Relaxed structures: Mg2SiO4

Biaxial strain was applied to Mg2SiO4 in the (0001) plane. Positive strain is tensile. The atoms and the rest of the lattice relaxed, so that the only stress is the imposed one.

Mg2SiO4 (P-3m1), +1% biaxial strain in the (0001) plane, relaxed in r2SCAN+D3(BJ)-ATM:
{"group": "P-3m1", "cell": {"a": 5.975, "c": 4.751}, "sites": [["Mg", "1a", 0, 0, 0], ["Mg", "3f", 0, 0.5, 0.5], ["O", "2d", "1/3", "2/3", 0.7338], ["O", "6i", 0.189, 0.378, 0.2231], ["Si", "2d", "1/3", "2/3", 0.0733]]}

Mg2SiO4 (P-3m1), +2% biaxial strain in the (0001) plane, relaxed in r2SCAN:
{"group": "P-3m1", "cell": {"a": 6.058, "c": 4.743}, "sites": [["Mg", "1a", 0, 0, 0], ["Mg", "3f", 0, 0.5, 0.5], ["O", "2d", "1/3", "2/3", 0.7335], ["O", "6i", 0.1904, 0.3809, 0.2231], ["Si", "2d", "1/3", "2/3", 0.0741]]}

Mg2SiO4 (P-3m1), +2% biaxial strain in the (0001) plane, relaxed in PBEsol:
{"group": "P-3m1", "cell": {"a": 6.066, "c": 4.755}, "sites": [["Mg", "1a", 0, 0, 0], ["Mg", "3f", 0, 0.5, 0.5], ["O", "2d", "1/3", "2/3", 0.7316], ["O", "6i", 0.1899, 0.3798, 0.2228], ["Si", "2d", "1/3", "2/3", 0.0732]]}

Mg2SiO4 (P-3m1), +2% biaxial strain in the (0001) plane, relaxed in r2SCAN+D3(BJ)-ATM:
{"group": "P-3m1", "cell": {"a": 6.034, "c": 4.734}, "sites": [["Mg", "1a", 0, 0, 0], ["Mg", "3f", 0, 0.5, 0.5], ["O", "2d", "1/3", "2/3", 0.733], ["O", "6i", 0.19, 0.38, 0.2231], ["Si", "2d", "1/3", "2/3", 0.0739]]}

Mg2SiO4 (P-3m1), +3% biaxial strain in the (0001) plane, relaxed in r2SCAN:
{"group": "P-3m1", "cell": {"a": 6.117, "c": 4.727}, "sites": [["Mg", "1a", 0, 0, 0], ["Mg", "3f", 0, 0.5, 0.5], ["O", "2d", "1/3", "2/3", 0.7328], ["O", "6i", 0.1914, 0.3829, 0.2232], ["Si", "2d", "1/3", "2/3", 0.0747]]}

Mg2SiO4 (P-3m1), +3% biaxial strain in the (0001) plane, relaxed in PBEsol:
{"group": "P-3m1", "cell": {"a": 6.126, "c": 4.738}, "sites": [["Mg", "1a", 0, 0, 0], ["Mg", "3f", 0, 0.5, 0.5], ["O", "2d", "1/3", "2/3", 0.7309], ["O", "6i", 0.1909, 0.3818, 0.2228], ["Si", "2d", "1/3", "2/3", 0.0738]]}

Mg2SiO4 (P-3m1), +3% biaxial strain in the (0001) plane, relaxed in r2SCAN+D3(BJ)-ATM:
{"group": "P-3m1", "cell": {"a": 6.094, "c": 4.718}, "sites": [["Mg", "1a", 0, 0, 0], ["Mg", "3f", 0, 0.5, 0.5], ["O", "2d", "1/3", "2/3", 0.7323], ["O", "6i", 0.191, 0.382, 0.2231], ["Si", "2d", "1/3", "2/3", 0.0744]]}

Mg2SiO4 (P-3m1), +3% biaxial strain in the (0001) plane, other dimensions held, relaxed in r2SCAN:
{"group": "P-3m1", "cell": {"a": 6.117, "c": 4.777}, "sites": [["Mg", "1a", 0, 0, 0], ["Mg", "3f", 0, 0.5, 0.5], ["O", "2d", "1/3", "2/3", 0.7354], ["O", "6i", 0.1916, 0.3832, 0.2235], ["Si", "2d", "1/3", "2/3", 0.0748]]}

Mg2SiO4 (P-3m1), +3% biaxial strain in the (0001) plane, other dimensions held, relaxed in PBEsol:
{"group": "P-3m1", "cell": {"a": 6.126, "c": 4.791}, "sites": [["Mg", "1a", 0, 0, 0], ["Mg", "3f", 0, 0.5, 0.5], ["O", "2d", "1/3", "2/3", 0.7336], ["O", "6i", 0.1911, 0.3821, 0.2231], ["Si", "2d", "1/3", "2/3", 0.0739]]}

Mg2SiO4 (P-3m1), +3% biaxial strain in the (0001) plane, other dimensions held, relaxed in r2SCAN+D3(BJ)-ATM:
{"group": "P-3m1", "cell": {"a": 6.094, "c": 4.769}, "sites": [["Mg", "1a", 0, 0, 0], ["Mg", "3f", 0, 0.5, 0.5], ["O", "2d", "1/3", "2/3", 0.7349], ["O", "6i", 0.1911, 0.3823, 0.2233], ["Si", "2d", "1/3", "2/3", 0.0746]]}
